Relaxed structures: Ti3Ta5C4

The amount of Zr in Ti3Ta5C4 was varied, by putting it in place of one Ti atom (site 3 of 3) in cells of 36 and 24 atoms. In each cell the atoms and the lattice relaxed.

Zr substituting for Ti (site 3 of 3) in Ti3Ta5C4 (P3m1), 11.1% Zr, relaxed in PBEsol (VASP):
{"group": "P31m", "cell": {"a": 5.291, "c": 19.684}, "sites": [["C", "3c", 0, 0.3332, 0.4375], ["C", "3c", 0, 0.341, 0.0673], ["C", "3c", 0, 0.659, 0.9312], ["C", "3c", 0, 0.6667, 0.5666], ["Ta", "1a", 0, 0, 0.2529], ["Ta", "1a", 0, 0, 0.7456], ["Ta", "2b", "1/3", "2/3", 0.252], ["Ta", "2b", "1/3", "2/3", 0.7468], ["Ta", "3c", 0, 0.3326, 0.8694], ["Ta", "3c", 0, 0.6666, 0.3756], ["Ta", "3c", 0, 0.6673, 0.1294], ["Ti", "1a", 0, 0, 0.5017], ["Ti", "2b", "1/3", "2/3", 0.5018], ["Ti", "2b", "1/3", "2/3", 0.9992], ["Ti", "3c", 0, 0.3332, 0.6234], ["Zr", "1a", 0, 0, 0.9992]]}

Zr substituting for Ti (site 3 of 3) in Ti3Ta5C4 (P3m1), 16.7% Zr, relaxed in PBEsol (VASP):
24
Lattice="0 1.5306 -2.651 0 1.5306 2.651 39.4236 0 0" pbc="T T T"
C 1.487 1.531 -0.884
C 8.642 1.531 -0.884
Ta 12.394 1.531 -0.884
Ta 17.248 1.531 -0.884
C 20.996 1.531 -0.884
C 28.163 1.531 -0.884
Ta 31.918 1.531 -0.884
Ta 36.76 1.531 -0.884
Ta 2.689 0 0
Ti 7.522 0 0
C 11.181 0 0
C 18.458 0 0
Ta 22.203 0 0
Ti 27.047 0 0
C 30.703 0 0
C 37.967 0 0
Zr 0.016 1.531 0.884
Ta 5.11 1.531 0.884
Ti 9.912 1.531 0.884
Ta 14.823 1.531 0.884
Ti 19.729 1.531 0.884
Ta 24.624 1.531 0.884
Ti 29.436 1.531 0.884
Ta 34.339 1.531 0.884
